Crystal record: Co2HfO5 (Cmcm)

The starting structure is that of Fe2TiO5 (Cmcm), with Fe replaced by Co, and Ti replaced by Hf.

VASP relaxed the atoms and the lattice in PBE+U, with PBE PAW potentials (O, Co, Hf_pv), a 520 eV cutoff, Gaussian smearing of 0.05 eV, U = 3.32 eV on Co d and 7×7×2 k-points along the computed cell's own vectors. r2SCAN was run once at that geometry, with no U, from the same starting spins. The spins are collinear and spin–orbit coupling is left out, so no moment has an orbital part. An atom's moment is the part within a sphere round it, so the atoms' moments needn't add up to the cell's. In a test, such moments on V to Ni lay typically 0.2 to 0.4 μB from measured ordered moments. In a test, a search of spin orders like the one below ended with antiparallel spins for three in four known antiferromagnets, and with parallel ones for seven in eight ferromagnets.

Computing times, on virtual CPUs of a shared Intel Xeon server
Method | k-points | Work | Runs | Total CPU time
PBE+U (VASP) | 7×7×2 | 1 cell of 16 atoms, relaxed | 20 | 4.9 h
r2SCAN (VASP) | 7×7×2 | 1 cell of 16 atoms, fixed geometry | 1 | 54 min
A total includes any relaxation, mostly from another method's geometry, and further runs for band edges, spin states, other properties or references, whose cells and meshes can differ.

The PBE+U formation energy is against the pure elements, each relaxed by the same method but with no U on Co. It includes the fitted corrections of Wang et al. (2021) that the Materials Project uses: −0.687 eV for each O and −1.638 eV for each Co. In a test on known compounds, such values lay typically 0.05 eV per atom from measured enthalpies, and over 0.18 in one case of ten. It doesn't show whether the crystal is stable against other compounds.

Net spin moment of the 16-atom cell: PBE+U gives 0.00 μB, r2SCAN gives 0.01 μB
Formation energy: PBE+U gives −2.190 eV/atom
Volume: PBE+U gives 12.24 Å³ per atom

In PBE+U the state given has antiparallel spins that cancel, and a gap at the computed k-points. Its spins started with sizes of 4 μB on Co. The crystal was first relaxed from a start with parallel spins, and two other patterns of signs were then tried at that geometry. The lower lay 40 meV per atom of Co below the first state, so it was relaxed in its turn and is the one given. The first had parallel spins, with a net moment of 16.00 μB for this cell. An order that wasn't tried may lie lower. The same was done from low starting moments on Co, which ended 9 meV per atom higher, with no moment on Co. The relaxation kept the symmetry of the atoms and their starting spins. Any distortions of under 0.02 Å were then averaged out.

The crystal is orthorhombic (Cmcm). Its 16-atom cell in extended XYZ format, in Å:
16
Lattice="1.8504 -5.0667 0 1.8504 5.0667 0 0 0 10.4422" pbc="T T T"
O 1.85 -1.91 5.949
O 1.85 1.91 4.494
O 1.85 1.91 0.727
O 1.85 -1.91 9.715
O 1.85 -4.589 6.427
O 1.85 4.589 4.016
O 1.85 2.725 7.832
O 1.85 -2.725 2.611
O 1.85 4.589 1.206
O 1.85 -4.589 9.237
Co 1.85 -3.732 4.674
Co 1.85 3.732 5.768
Co 1.85 3.732 9.895
Co 1.85 -3.732 0.547
Hf 1.85 -3.134 7.832
Hf 1.85 3.134 2.611

Spin moments in μB, in the same order of atoms:
PBE+U: −0.22 0.22 −0.22 0.22 0.02 −0.02 0.00 0.00 0.02 −0.02 3.08 −3.08 3.08 −3.08 0.00 0.00
r2SCAN: 0.26 −0.26 0.26 −0.26 −0.02 0.02 0.00 0.00 −0.02 0.02 −3.02 3.02 −3.02 3.02 0.00 0.00